Relaxed structures: TiPtSe2Te2

In TiPtSe2Te2, every Pt atom was replaced by Zr, Sn or Hf. Each began in the structure of TiPtSe2Te2, and the atoms and the lattice relaxed within its symmetry.

TiPtSe2Te2 (Pm), relaxed in optB88-vdW (CP2K):
{"group": "Pm", "cell": {"a": 6.315, "b": 3.806, "c": 6.343, "beta": 90.06}, "sites": [["Pt", "1b", 0.9977, 0.5, 0.4738], ["Se", "1a", 0.7922, 0, 0.6595], ["Se", "1b", 0.7256, 0.5, 0.15], ["Te", "1a", 0.2776, 0, 0.3355], ["Te", "1b", 0.2368, 0.5, 0.8363], ["Ti", "1a", 0.9701, 0, 0.0451]]}

TiZrSe2Te2 (Pm), relaxed in optB88-vdW (CP2K):
{"group": "Pm", "cell": {"a": 6.524, "b": 3.803, "c": 6.599, "beta": 90.09}, "sites": [["Se", "1a", 0.75, 0, 0.6799], ["Se", "1b", 0.7623, 0.5, 0.1529], ["Te", "1a", 0.2678, 0, 0.3259], ["Te", "1b", 0.2613, 0.5, 0.841], ["Ti", "1a", 0.984, 0, 0.0006], ["Zr", "1b", 0.9747, 0.5, 0.4996]]}

TiSnSe2Te2 (Pm), relaxed in optB88-vdW (CP2K):
{"group": "Pm", "cell": {"a": 6.535, "b": 3.825, "c": 7.0, "beta": 92.0}, "sites": [["Se", "1a", 0.7526, 0, 0.685], ["Se", "1b", 0.7628, 0.5, 0.15], ["Sn", "1b", 0.9983, 0.5, 0.5085], ["Te", "1a", 0.271, 0, 0.2911], ["Te", "1b", 0.2553, 0.5, 0.8663], ["Ti", "1a", 0.9601, 0, 0.9991]]}

TiHfSe2Te2 (Pm), relaxed in r2SCAN+rVV10 (VASP):
{"group": "Pm", "cell": {"a": 6.48, "b": 3.763, "c": 6.515, "beta": 90.04}, "sites": [["Hf", "1b", 0.9757, 0.5, 0.4995], ["Se", "1a", 0.7542, 0, 0.6758], ["Se", "1b", 0.7634, 0.5, 0.1569], ["Te", "1a", 0.2643, 0, 0.3272], ["Te", "1b", 0.2591, 0.5, 0.8395], ["Ti", "1a", 0.9832, 0, 0.0011]]}

TiHfSe2Te2 (Pm), relaxed in optB88-vdW (CP2K):
{"group": "Pm", "cell": {"a": 6.535, "b": 3.792, "c": 6.575, "beta": 90.05}, "sites": [["Hf", "1b", 0.9757, 0.5, 0.4997], ["Se", "1a", 0.7531, 0, 0.6753], ["Se", "1b", 0.7627, 0.5, 0.1571], ["Te", "1a", 0.2648, 0, 0.3275], ["Te", "1b", 0.2594, 0.5, 0.839], ["Ti", "1a", 0.9844, 0, 0.0014]]}

TiZrSe2Te2 (Pm), held on the lattice of TiPtSe2Te2, relaxed in PBE+D3(BJ) (VASP):
{"group": "Pm", "cell": {"a": 5.947, "b": 3.733, "c": 6.147, "beta": 90.62}, "sites": [["Se", "1a", 0.7212, 0, 0.3213], ["Se", "1b", 0.735, 0.5, 0.8496], ["Te", "1a", 0.2959, 0, 0.6735], ["Te", "1b", 0.2877, 0.5, 0.1571], ["Ti", "1a", 0.983, 0, 0.9993], ["Zr", "1b", 0.9773, 0.5, 0.4993]]}

TiZrSe2Te2 (Pm), held on the lattice of TiPtSe2Te2, relaxed in optB88-vdW (CP2K):
{"group": "Pm", "cell": {"a": 6.317, "b": 3.805, "c": 6.344, "beta": 90.09}, "sites": [["Se", "1a", 0.7384, 0, 0.6764], ["Se", "1b", 0.7516, 0.5, 0.1495], ["Te", "1a", 0.2789, 0, 0.3285], ["Te", "1b", 0.2719, 0.5, 0.8439], ["Ti", "1a", 0.9834, 0, 0.0011], ["Zr", "1b", 0.9758, 0.5, 0.5007]]}
